Relaxed structures: Cr2CoB2

One point defect at a time was put into Cr2CoB2: B vacancy; Co vacancy. The perfect cell has 40 atoms. Its lattice was held, and the atoms relaxed.

Cr2CoB2 (P4/mbm), spin-polarized, relaxed in r2SCAN+rVV10:
{"group": "P4/mbm", "cell": {"a": 5.471, "c": 2.97}, "sites": [["B", "4h", 0.1159, 0.6159, 0.5], ["Co", "2b", 0, 0, 0.5], ["Cr", "4g", 0.1735, 0.3265, 0]]}

A neutral B vacancy in Cr2CoB2 (P4/mbm), 40-atom cell, spin-polarized, relaxed in r2SCAN:
{"group": "Imm2", "cell": {"a": 7.755, "b": 11.902, "c": 7.755}, "sites": [["B", "2a", 0, 0, 0.1156], ["B", "2b", 0, 0.5, 0.1149], ["B", "2b", 0, 0.5, 0.884], ["B", "4c", 0.1155, 0, 0.5048], ["B", "4c", 0.1173, 0.5, 0.4976], ["B", "4d", 0, 0.246, 0.884], ["B", "4d", 0, 0.2496, 0.1155], ["B", "8e", 0.1158, 0.2499, 0.5012], ["Co", "4c", 0.2472, 0.5, 0.2481], ["Co", "4c", 0.2496, 0, 0.251], ["Co", "8e", 0.2497, 0.25, 0.2499], ["Cr", "4d", 0, 0.1244, 0.3265], ["Cr", "4d", 0, 0.1249, 0.6747], ["Cr", "4d", 0, 0.3745, 0.3261], ["Cr", "4d", 0, 0.3756, 0.6736], ["Cr", "8e", 0.1735, 0.3748, 0.9999], ["Cr", "8e", 0.1739, 0.1234, 0.999]]}

A neutral B vacancy in Cr2CoB2 (P4/mbm), 40-atom cell, spin-polarized, relaxed in PBEsol:
{"group": "Imm2", "cell": {"a": 7.543, "b": 11.91, "c": 7.543}, "sites": [["B", "2a", 0, 0, 0.1182], ["B", "2b", 0, 0.5, 0.1157], ["B", "2b", 0, 0.5, 0.8797], ["B", "4c", 0.1178, 0, 0.4996], ["B", "4c", 0.1198, 0.5, 0.5009], ["B", "4d", 0, 0.247, 0.8815], ["B", "4d", 0, 0.2513, 0.1181], ["B", "8e", 0.1181, 0.2502, 0.5015], ["Co", "4c", 0.2472, 0, 0.2481], ["Co", "4c", 0.2496, 0, 0.7501], ["Co", "8e", 0.2492, 0.2441, 0.7502], ["Cr", "4d", 0, 0.1218, 0.6747], ["Cr", "4d", 0, 0.1265, 0.3261], ["Cr", "4d", 0, 0.3748, 0.6748], ["Cr", "4d", 0, 0.3763, 0.3259], ["Cr", "8e", 0.173, 0.1244, 0.0035], ["Cr", "8e", 0.1737, 0.3749, 0.9961]]}

A neutral B vacancy in Cr2CoB2 (P4/mbm), 40-atom cell, spin-polarized, relaxed in r2SCAN+rVV10:
{"group": "Imm2", "cell": {"a": 7.737, "b": 11.881, "c": 7.737}, "sites": [["B", "2a", 0, 0, 0.1154], ["B", "2b", 0, 0.5, 0.1152], ["B", "2b", 0, 0.5, 0.8837], ["B", "4c", 0.1157, 0, 0.5047], ["B", "4c", 0.1175, 0.5, 0.4978], ["B", "4d", 0, 0.2462, 0.8838], ["B", "4d", 0, 0.2495, 0.1157], ["B", "8e", 0.116, 0.2499, 0.5012], ["Co", "4c", 0.2475, 0.5, 0.2482], ["Co", "4c", 0.2496, 0, 0.2509], ["Co", "8e", 0.2497, 0.25, 0.2499], ["Cr", "4d", 0, 0.1244, 0.3264], ["Cr", "4d", 0, 0.1247, 0.6749], ["Cr", "4d", 0, 0.3745, 0.326], ["Cr", "4d", 0, 0.3755, 0.6737], ["Cr", "8e", 0.1736, 0.3748, 0.9999], ["Cr", "8e", 0.1739, 0.1234, 0.9989]]}

A neutral Co vacancy in Cr2CoB2 (P4/mbm), 40-atom cell, spin-polarized, relaxed in r2SCAN:
{"group": "I4/m", "cell": {"a": 7.755, "c": 11.902}, "sites": [["B", "8h", 0.1353, 0.7464, 0], ["B", "8h", 0.1356, 0.7491, 0.5], ["B", "16i", 0.1347, 0.7495, 0.2503], ["Co", "2b", 0, 0, 0.5], ["Co", "4c", 0, 0.5, 0], ["Co", "4d", 0, 0.5, 0.25], ["Co", "4e", 0, 0, 0.2533], ["Cr", "16i", 0.0745, 0.2435, 0.1227], ["Cr", "16i", 0.0757, 0.2499, 0.3753]]}

A neutral Co vacancy in Cr2CoB2 (P4/mbm), 40-atom cell, spin-polarized, relaxed in PBEsol:
{"group": "I4/m", "cell": {"a": 7.543, "c": 11.91}, "sites": [["B", "8h", 0.1323, 0.7503, 0.5], ["B", "8h", 0.1331, 0.7471, 0], ["B", "16i", 0.1322, 0.7495, 0.2498], ["Co", "2b", 0, 0, 0.5], ["Co", "4c", 0, 0.5, 0], ["Co", "4d", 0, 0.5, 0.25], ["Co", "4e", 0, 0, 0.245], ["Cr", "16i", 0.0743, 0.2468, 0.1217], ["Cr", "16i", 0.0755, 0.2494, 0.3746]]}

A neutral Co vacancy in Cr2CoB2 (P4/mbm), 40-atom cell, spin-polarized, relaxed in r2SCAN+rVV10:
{"group": "I4/m", "cell": {"a": 7.737, "c": 11.881}, "sites": [["B", "8h", 0.1349, 0.7467, 0], ["B", "8h", 0.1354, 0.749, 0.5], ["B", "16i", 0.1345, 0.7495, 0.2503], ["Co", "2b", 0, 0, 0.5], ["Co", "4c", 0, 0.5, 0], ["Co", "4d", 0, 0.5, 0.25], ["Co", "4e", 0, 0, 0.2533], ["Cr", "16i", 0.0746, 0.2434, 0.1227], ["Cr", "16i", 0.0756, 0.2499, 0.3753]]}
